Relaxed structures: In3Ga3SSe5

Sheets with different numbers of layers were taken from layered In3Ga3SSe5, stacked as in the bulk. Each sheet stands free in vacuum, and its atoms and in-plane lattice relaxed.

In3Ga3SSe5 (Cm), relaxed in rVV10 (our DFT code):
{"group": "Cm", "cell": {"a": 16.655, "b": 3.937, "c": 12.165, "beta": 123.51}, "sites": [["Ga", "2a", 0.005, 0, 0.996], ["Ga", "2a", 0.1366, 0, 0.9536], ["Ga", "2a", 0.487, 0, 0.6305], ["In", "2a", 0.1681, 0.5, 0.3372], ["In", "2a", 0.3178, 0.5, 0.2964], ["In", "2a", 0.3439, 0, 0.6676], ["S", "2a", 0.0899, 0, 0.7275], ["Se", "2a", 0.1558, 0, 0.4744], ["Se", "2a", 0.2525, 0.5, 0.0365], ["Se", "2a", 0.3333, 0.5, 0.8073], ["Se", "2a", 0.4496, 0, 0.3995], ["Se", "2a", 0.4915, 0, 0.116]]}

In3Ga3SSe5 (Cm), relaxed in r2SCAN+rVV10 (our DFT code):
{"group": "Cm", "cell": {"a": 16.764, "b": 3.845, "c": 12.043, "beta": 124.6}, "sites": [["Ga", "2a", 0.0064, 0, 0.9954], ["Ga", "2a", 0.1345, 0, 0.954], ["Ga", "2a", 0.485, 0, 0.6299], ["In", "2a", 0.1703, 0.5, 0.3378], ["In", "2a", 0.3164, 0.5, 0.2979], ["In", "2a", 0.3455, 0, 0.6663], ["S", "2a", 0.0866, 0, 0.7276], ["Se", "2a", 0.1586, 0, 0.4741], ["Se", "2a", 0.2486, 0.5, 0.0374], ["Se", "2a", 0.3367, 0.5, 0.8064], ["Se", "2a", 0.4468, 0, 0.4001], ["Se", "2a", 0.4953, 0, 0.1155]]}

A sheet of In3Ga3SSe5 (Cm), 1 layer, relaxed in HSE06+D3 (VASP):
12
Lattice="10.2216 -0.0017 0 -0.7251 3.7829 0 0 0 18.4493" pbc="T T F"
Se 5.053 2.93 6.517
Se 2.063 0.395 6.722
Se 8.869 1.7 6.821
In 6.519 1.25 7.867
Ga 0.014 0.003 7.985
In 2.909 2.519 7.986
Ga 0.06 0.011 10.458
In 6.489 1.244 10.635
Ga 2.87 2.511 10.613
S 2.142 0.411 11.491
Se 8.909 1.708 11.651
Se 4.912 2.902 11.936

A sheet of In3Ga3SSe5 (Cm), 1 layer, relaxed in rVV10 (our DFT code):
12
Lattice="10.4043 -0.0065 0 -0.7398 3.8597 0 0 0 18.4493" pbc="T T F"
Se 5.143 2.986 6.461
Se 2.098 0.402 6.678
Se 9.031 1.731 6.774
In 6.635 1.272 7.846
Ga 0.012 0.002 7.972
In 2.961 2.568 7.972
Ga 0.058 0.011 10.471
Ga 2.919 2.56 10.634
In 6.607 1.266 10.656
S 2.176 0.417 11.526
Se 9.074 1.739 11.701
Se 4.996 2.958 11.992

A sheet of In3Ga3SSe5 (Cm), 1 layer, relaxed in r2SCAN+D3(BJ) (our DFT code):
12
Lattice="10.2025 -0.0044 0 -0.7248 3.7811 0 0 0 18.4493" pbc="T T F"
Se 5.04 2.926 6.505
Se 2.06 0.395 6.727
Se 8.856 1.697 6.825
In 6.502 1.246 7.867
Ga 0.016 0.003 7.99
In 2.908 2.517 8.001
Ga 0.058 0.011 10.445
In 6.473 1.241 10.629
Ga 2.866 2.509 10.617
S 2.135 0.409 11.488
Se 8.897 1.705 11.643
Se 4.899 2.899 11.946

A sheet of In3Ga3SSe5 (Cm), 1 layer, relaxed in r2SCAN+rVV10 (our DFT code):
12
Lattice="10.1872 -0.0044 0 -0.7237 3.7754 0 0 0 18.4493" pbc="T T F"
Se 5.032 2.922 6.502
Se 2.06 0.395 6.727
Se 8.842 1.695 6.822
In 6.491 1.244 7.866
Ga 0.017 0.003 7.989
In 2.905 2.514 8.005
Ga 0.057 0.011 10.443
In 6.462 1.239 10.626
Ga 2.863 2.506 10.619
S 2.131 0.408 11.492
Se 8.882 1.703 11.644
Se 4.894 2.895 11.948

A sheet of In3Ga3SSe5 (Cm), 2 layers, relaxed in HSE06+D3 (VASP):
24
Lattice="10.2143 -0.0011 0 -0.7244 3.7791 0 0 0 26.674" pbc="T T F"
Se 5.041 2.925 6.385
Se 2.065 0.396 6.602
Se 8.871 1.7 6.692
In 6.517 1.249 7.724
Ga 0.017 0.003 7.864
In 2.907 2.516 7.873
Ga 0.061 0.012 10.338
In 6.497 1.245 10.487
Ga 2.867 2.508 10.499
S 2.14 0.41 11.38
Se 8.901 1.706 11.527
Se 4.925 2.903 11.787
Se 4.148 0.795 14.886
Se 0.45 2.045 15.068
Se 7.246 3.348 15.162
In 4.901 2.898 16.221
In 2.006 0.384 16.347
Ga 8.616 1.652 16.328
Ga 8.656 1.659 18.804
Ga 1.969 0.378 18.97
In 4.867 2.892 18.984
S 0.518 2.058 19.848
Se 7.287 3.356 19.999
Se 4.014 0.769 20.287

A sheet of In3Ga3SSe5 (Cm), 2 layers, relaxed in rVV10 (our DFT code):
24
Lattice="10.4272 -0.0058 0 -0.7412 3.8668 0 0 0 26.674" pbc="T T F"
Se 5.129 2.988 6.453
Se 2.094 0.401 6.698
Se 9.058 1.736 6.78
In 6.646 1.274 7.814
Ga 0.005 0.001 7.99
In 2.956 2.571 7.988
Ga 0.05 0.01 10.494
In 6.629 1.271 10.616
Ga 2.912 2.563 10.652
S 2.17 0.416 11.557
Se 9.072 1.739 11.709
Se 5.027 2.968 11.949
Se 4.241 0.813 14.731
Se 0.479 2.096 14.89
Se 7.406 3.424 14.968
In 5.02 2.967 16.086
In 2.05 0.393 16.215
Ga 8.807 1.688 16.162
Ga 8.842 1.695 18.672
Ga 2.011 0.386 18.872
In 4.98 2.959 18.891
S 0.524 2.105 19.753
Se 7.46 3.434 19.906
Se 4.101 0.786 20.216

A sheet of In3Ga3SSe5 (Cm), 2 layers, relaxed in r2SCAN+D3(BJ) (our DFT code):
24
Lattice="10.2095 -0.0037 0 -0.725 3.7824 0 0 0 26.674" pbc="T T F"
Se 5.026 2.924 6.467
Se 2.055 0.394 6.707
Se 8.865 1.699 6.796
In 6.502 1.246 7.814
Ga 0.011 0.002 7.969
In 2.901 2.517 7.98
Ga 0.053 0.01 10.427
In 6.485 1.243 10.57
Ga 2.858 2.509 10.597
S 2.129 0.408 11.477
Se 8.89 1.704 11.617
Se 4.917 2.903 11.88
Se 4.148 0.795 14.796
Se 0.464 2.05 14.977
Se 7.251 3.351 15.06
In 4.906 2.901 16.132
Ga 8.623 1.653 16.224
In 2.012 0.386 16.273
Ga 8.658 1.66 18.685
Ga 1.975 0.379 18.884
In 4.869 2.894 18.889
S 0.517 2.06 19.749
Se 7.298 3.36 19.888
Se 4.016 0.77 20.203

A sheet of In3Ga3SSe5 (Cm), 2 layers, relaxed in r2SCAN+rVV10 (our DFT code):
24
Lattice="10.1979 -0.0037 0 -0.7242 3.778 0 0 0 26.674" pbc="T T F"
Se 5.026 2.922 6.46
Se 2.062 0.395 6.701
Se 8.861 1.698 6.787
In 6.5 1.246 7.809
Ga 0.018 0.003 7.962
In 2.906 2.515 7.979
Ga 0.057 0.011 10.42
In 6.482 1.243 10.563
Ga 2.861 2.507 10.596
S 2.131 0.408 11.478
Se 8.884 1.703 11.614
Se 4.919 2.901 11.882
Se 4.135 0.793 14.796
Se 0.461 2.047 14.979
Se 7.238 3.346 15.059
In 4.894 2.896 16.134
Ga 8.608 1.65 16.226
In 2.005 0.384 16.283
Ga 8.641 1.656 18.688
Ga 1.967 0.377 18.893
In 4.856 2.889 18.891
S 0.509 2.056 19.759
Se 7.282 3.354 19.893
Se 4.007 0.768 20.21
